Computed properties of Co4Zn4Sn2SiGe (Imm2)

This crystal was derived from CoZnSn (Amm2) by making a 1 + 1 superlattice of Sn and Ge (100) planes (on the ordered crystal's own axes), then replacing Ge by Si, then replacing 50% of the Si by Ge in an ordered pattern.

r2SCAN: meta-GGA DFT (VASP), gave the structure
PBEsol: plane-wave DFT (VASP), relaxed for itself
MACE-MPA-0: machine-learned potential, relaxed for itself

Computing times, on virtual CPUs of a shared Intel Xeon server
Method | k-points | One run
r2SCAN (VASP) | 7×7×7 | not given
r2SCAN (GPAW) | 7×7×7 | 14 min on 8 CPUs
PBEsol (VASP) | 7×7×7 | not given
rSCAN (VASP) | 7×7×7 | not given
MS-B86bl (VASP) | 7×7×7 | not given
MACE-MPA-0 | n/a | under 1 s on 1 CPU
PBEsol+DMFT (w2dynamics) | 8×8×8 | not given
One run is the wall time to compute the 12-atom cell from scratch, at fixed geometry with those k-points, plus any analysis of its bands, orbitals and charges, which differs between methods. DMFT's k-points and times are for primitive cells, which can have fewer atoms, and one run covers its bands and all the iterations of its loop.

The properties listed below are for a state with no moment on Co. The density of states is a broadened average over interpolated bands, and can be 20% or more from the value at the Fermi level itself.

Property | r2SCAN | PBEsol | MACE-MPA-0
Formation energy (eV/atom) | 0.006 | −0.118 | −0.088
Volume per atom (Å³) | 15.37 | 15.18 | 15.72
Bulk modulus (GPa) | n/a | n/a | 115
Density of states within 0.4 eV of E_F (states/eV per atom) | 0.56 | 0.60 | n/a

It has no band gap in r2SCAN, and the states at the Fermi level are mainly Co d. Dynamical mean-field theory (PBEsol+DMFT in w2dynamics; U = 7.3 eV and J = 0.88 eV on Co d) describes the paramagnet at 600 K. Such results depend on U and J. The paramagnet is a Fermi liquid. It has a mass enhancement of 1.3 and no large unscreened d moment.

At 0 K, MACE-MPA-0 finds no imaginary vibration in a supercell of 24 atoms.

data_Co4Zn4Sn2SiGe
_symmetry_space_group_name_H-M 'Imm2'
_symmetry_Int_Tables_number 44
_cell_length_a 5.375
_cell_length_b 8.568
_cell_length_c 8.011
_cell_angle_alpha 90
_cell_angle_beta 90
_cell_angle_gamma 90
loop_
_atom_site_label
_atom_site_fract_x
_atom_site_fract_y
_atom_site_fract_z
Co1 0.2399 0 0.9905
Co2 0.2448 0 0.5038
Zn1 0 0.5 0.2441
Zn2 0 0 0.2438
Zn3 0 0.252 0.998
Ge1 0.5 0 0.2575
Si1 0 0 0.754
Sn1 0 0.253 0.5038